Relaxed structures: Co3Cu3Sn2

A uniaxial stress strained Co3Cu3Sn2 along [010]. Positive strain is tensile. Indices refer to the conventional cell of the ordered crystal (Pmmm). On the tetragonal axes of the simpler crystal in which Co and Cu aren't told apart, [010] is of the type <100>. The atoms and the rest of the lattice relaxed, so that the only stress is the imposed one.

Co3Cu3Sn2 (Pmmm), -2% uniaxial strain along [010], spin-polarized, relaxed in PBEsol:
{"group": "Pmmm", "cell": {"a": 3.705, "b": 3.783, "c": 7.306}, "sites": [["Co", "1c", 0, 0, 0.5], ["Co", "2r", 0, 0.5, 0.2497], ["Cu", "1f", 0.5, 0.5, 0], ["Cu", "2s", 0.5, 0, 0.2523], ["Sn", "1a", 0, 0, 0], ["Sn", "1h", 0.5, 0.5, 0.5]]}

Co3Cu3Sn2 (Pmmm), -1% uniaxial strain along [010], spin-polarized, relaxed in PBEsol:
{"group": "Pmmm", "cell": {"a": 3.743, "b": 3.772, "c": 7.271}, "sites": [["Co", "1c", 0, 0, 0.5], ["Co", "2r", 0, 0.5, 0.2508], ["Cu", "1f", 0.5, 0.5, 0], ["Cu", "2s", 0.5, 0, 0.2516], ["Sn", "1a", 0, 0, 0], ["Sn", "1h", 0.5, 0.5, 0.5]]}

Co3Cu3Sn2 (Pmmm), +1% uniaxial strain along [010], spin-polarized, relaxed in PBEsol:
{"group": "Pmmm", "cell": {"a": 3.759, "b": 3.818, "c": 7.193}, "sites": [["Co", "1c", 0, 0, 0.5], ["Co", "2s", 0.5, 0, 0.253], ["Cu", "1f", 0.5, 0.5, 0], ["Cu", "2r", 0, 0.5, 0.2501], ["Sn", "1a", 0, 0, 0], ["Sn", "1h", 0.5, 0.5, 0.5]]}

Co3Cu3Sn2 (Pmmm), +2% uniaxial strain along [010], spin-polarized, relaxed in PBEsol:
{"group": "Pmmm", "cell": {"a": 3.756, "b": 3.856, "c": 7.15}, "sites": [["Co", "1c", 0, 0, 0.5], ["Co", "2s", 0.5, 0, 0.2541], ["Cu", "1f", 0.5, 0.5, 0], ["Cu", "2r", 0, 0.5, 0.2493], ["Sn", "1a", 0, 0, 0], ["Sn", "1h", 0.5, 0.5, 0.5]]}

Co3Cu3Sn2 (Pmmm), +2% uniaxial strain along [010], other dimensions held, spin-polarized, relaxed in PBEsol:
{"group": "Pmmm", "cell": {"a": 3.764, "b": 3.856, "c": 7.234}, "sites": [["Co", "1c", 0, 0, 0.5], ["Co", "2s", 0.5, 0, 0.2544], ["Cu", "1f", 0.5, 0.5, 0], ["Cu", "2r", 0, 0.5, 0.2495], ["Sn", "1a", 0, 0, 0], ["Sn", "1h", 0.5, 0.5, 0.5]]}
